Relaxed structures: Cs2ThBr5I

One point defect at a time was put into Cs2ThBr5I: I interstitial; H interstitial. The perfect cell has 36 atoms. Its lattice was held, and the atoms relaxed.

A neutral I interstitial in Cs2ThBr5I (I4mm), 36-atom cell, spin-polarized, relaxed in HSE06:
{"group": "Fmm2", "cell": {"a": 16.418, "b": 16.418, "c": 23.536}, "sites": [["Br", "8c", 0, 0.2251, 0.0076], ["Br", "8d", 0.2241, 0, 0.7547], ["Br", "16e", 0.1219, 0.1324, 0.6154], ["Br", "16e", 0.1222, 0.1265, 0.1398], ["Br", "16e", 0.1287, 0.1106, 0.3714], ["Br", "16e", 0.1515, 0.1512, 0.88], ["Cs", "4a", 0, 0, 0.0365], ["Cs", "4a", 0, 0, 0.2606], ["Cs", "4a", 0, 0, 0.4845], ["Cs", "4a", 0, 0, 0.7119], ["Cs", "8b", 0.25, 0.25, 0.0032], ["Cs", "8b", 0.25, 0.25, 0.2541], ["I", "4a", 0, 0, 0.8738], ["I", "8c", 0, 0.2311, 0.7562], ["I", "8d", 0.2397, 0, 0.0051], ["Th", "8c", 0, 0.2467, 0.1265], ["Th", "8d", 0.2372, 0, 0.8741]]}

A neutral I interstitial in Cs2ThBr5I (I4mm), 36-atom cell, spin-polarized, relaxed in PBEsol:
{"group": "Fmm2", "cell": {"a": 15.899, "b": 15.899, "c": 22.779}, "sites": [["Br", "8c", 0, 0.2278, 0.0041], ["Br", "8d", 0.2217, 0, 0.7508], ["Br", "16e", 0.1255, 0.1291, 0.6162], ["Br", "16e", 0.1261, 0.1238, 0.1394], ["Br", "16e", 0.1312, 0.1123, 0.3711], ["Br", "16e", 0.1471, 0.1584, 0.8805], ["Cs", "4a", 0, 0, 0.0366], ["Cs", "4a", 0, 0, 0.2607], ["Cs", "4a", 0, 0, 0.4843], ["Cs", "4a", 0, 0, 0.7126], ["Cs", "8b", 0.25, 0.25, 0.0053], ["Cs", "8b", 0.25, 0.25, 0.252], ["I", "4a", 0, 0, 0.8742], ["I", "8c", 0, 0.2339, 0.7594], ["I", "8d", 0.2376, 0, 0.0078], ["Th", "8c", 0, 0.2469, 0.1265], ["Th", "8d", 0.2292, 0, 0.8738]]}

A neutral I interstitial in Cs2ThBr5I (I4mm), 36-atom cell, spin-polarized, relaxed in r2SCAN:
{"group": "Fmm2", "cell": {"a": 16.198, "b": 16.198, "c": 23.195}, "sites": [["Br", "8c", 0, 0.2287, 0.005], ["Br", "8d", 0.225, 0, 0.7521], ["Br", "16e", 0.1243, 0.1301, 0.6165], ["Br", "16e", 0.1248, 0.125, 0.1388], ["Br", "16e", 0.1277, 0.1121, 0.372], ["Br", "16e", 0.1507, 0.1553, 0.8799], ["Cs", "4a", 0, 0, 0.0359], ["Cs", "4a", 0, 0, 0.2597], ["Cs", "4a", 0, 0, 0.487], ["Cs", "4a", 0, 0, 0.7128], ["Cs", "8b", 0.25, 0.25, 0.005], ["Cs", "8b", 0.25, 0.25, 0.2517], ["I", "4a", 0, 0, 0.8739], ["I", "8c", 0, 0.2335, 0.7582], ["I", "8d", 0.2388, 0, 0.007], ["Th", "8c", 0, 0.247, 0.1263], ["Th", "8d", 0.2355, 0, 0.8739]]}

A neutral H interstitial in Cs2ThBr5I (I4mm), 36-atom cell, spin-polarized, relaxed in HSE06:
{"group": "Fmm2", "cell": {"a": 16.418, "b": 16.418, "c": 23.536}, "sites": [["Br", "8c", 0, 0.2478, 0.0051], ["Br", "8d", 0.2499, 0, 0.755], ["Br", "16e", 0.1216, 0.1277, 0.1281], ["Br", "16e", 0.1218, 0.1287, 0.6265], ["Br", "16e", 0.1256, 0.1204, 0.3771], ["Br", "16e", 0.1328, 0.1248, 0.8779], ["Cs", "4a", 0, 0, 0.0077], ["Cs", "4a", 0, 0, 0.252], ["Cs", "4a", 0, 0, 0.4976], ["Cs", "4a", 0, 0, 0.7399], ["Cs", "8b", 0.25, 0.25, 0.2514], ["Cs", "8b", 0.25, 0.25, 0.4986], ["H", "4a", 0, 0, 0.8734], ["I", "8c", 0, 0.2481, 0.7565], ["I", "8d", 0.2493, 0, 0.5066], ["Th", "8c", 0, 0.2495, 0.1253], ["Th", "8d", 0.2488, 0, 0.3753]]}

A neutral H interstitial in Cs2ThBr5I (I4mm), 36-atom cell, spin-polarized, relaxed in PBEsol:
{"group": "Fmm2", "cell": {"a": 15.899, "b": 15.899, "c": 22.779}, "sites": [["Br", "8c", 0, 0.2486, 0.0015], ["Br", "8d", 0.2493, 0, 0.2513], ["Br", "16e", 0.124, 0.1244, 0.3777], ["Br", "16e", 0.125, 0.1247, 0.1281], ["Br", "16e", 0.125, 0.1254, 0.627], ["Br", "16e", 0.1268, 0.1262, 0.8776], ["Cs", "4a", 0, 0, 0.0054], ["Cs", "4a", 0, 0, 0.251], ["Cs", "4a", 0, 0, 0.499], ["Cs", "4a", 0, 0, 0.7437], ["Cs", "8b", 0.25, 0.25, 0.2505], ["Cs", "8b", 0.25, 0.25, 0.4992], ["H", "4a", 0, 0, 0.8745], ["I", "8c", 0, 0.2492, 0.7591], ["I", "8d", 0.2499, 0, 0.5092], ["Th", "8c", 0, 0.2496, 0.125], ["Th", "8d", 0.2496, 0, 0.3749]]}

A neutral H interstitial in Cs2ThBr5I (I4mm), 36-atom cell, spin-polarized, relaxed in r2SCAN:
{"group": "Fmm2", "cell": {"a": 16.198, "b": 16.198, "c": 23.195}, "sites": [["Br", "8c", 0, 0.2486, 0.0026], ["Br", "8d", 0.2497, 0, 0.7525], ["Br", "16e", 0.1237, 0.1259, 0.128], ["Br", "16e", 0.1238, 0.1266, 0.6267], ["Br", "16e", 0.1246, 0.1228, 0.3773], ["Br", "16e", 0.1295, 0.1262, 0.8777], ["Cs", "4a", 0, 0, 0.0062], ["Cs", "4a", 0, 0, 0.2515], ["Cs", "4a", 0, 0, 0.499], ["Cs", "4a", 0, 0, 0.7428], ["Cs", "8b", 0.25, 0.25, 0.251], ["Cs", "8b", 0.25, 0.25, 0.4995], ["H", "4a", 0, 0, 0.8742], ["I", "8c", 0, 0.2487, 0.7581], ["I", "8d", 0.2498, 0, 0.5082], ["Th", "8c", 0, 0.2496, 0.125], ["Th", "8d", 0.2494, 0, 0.375]]}
